Crystal record: Ta2SiS (Amm2)

Ta2SiS was modelled from Ta2CS (Amm2; itself made from TaN by substitution) by replacing C by Si.

Structure relaxed by PBEsol in the program VASP. Relaxed separately: the machine-learned potential PET-OMat-S.

Computing times, on virtual CPUs of a shared server
Method | k-points | One run
PBEsol (VASP) | 5×6×6 | 3.3 min on 2 CPUs
PET-OMat-S | n/a | under 1 s on 1 CPU
One run is the wall time to compute the 12-atom cell from scratch, at fixed geometry with those k-points, plus any analysis of its bands, orbitals and charges, which differs between methods.

An atom moved by 1.3 Å as the cell relaxed, so its bonds may not be those that it was built with. The cell's proportions changed by 67% as it relaxed. A machine-learned potential finds that this structure, once disturbed, distorts and gains at least 235 meV per atom. The density of states is a broadened average over interpolated bands, and can be 20% or more from the value at the Fermi level itself. The formation energy's elemental references include the S8 molecule.

The crystal is orthorhombic (Amm2). Its primitive cell in POSCAR format:
Ta2SiS
1.0
-6.0801 0 0
0 -6.5477 2.4422
0 6.5477 2.4422
Si S Ta
3 3 6
Direct
0 0.3155 0.3155
0.5 0.7818 0.1563
0.5 0.1563 0.7818
0 0.6556 0.0327
0 0.0327 0.6556
0.5 0.4242 0.4242
0 0.8177 0.8177
0.7409 0.3135 0.6265
0.7409 0.6265 0.3135
0.5 0.9362 0.9362
0.2591 0.3135 0.6265
0.2591 0.6265 0.3135

Property | Method and value
Formation energy (eV/atom) | PBEsol gives −0.232, PET-OMat-S gives −0.151
Volume per atom (Å³) | PBEsol gives 16.20, PET-OMat-S gives 16.73
Density of states within 0.4 eV of E_F (states/eV per atom) | PBEsol gives 0.60

It has no band gap in PBEsol, and the states at the Fermi level are mainly Ta d.

At 0 K, PET-OMat-S finds it unstable, with imaginary vibration at the zone centre (down to 70i cm⁻¹).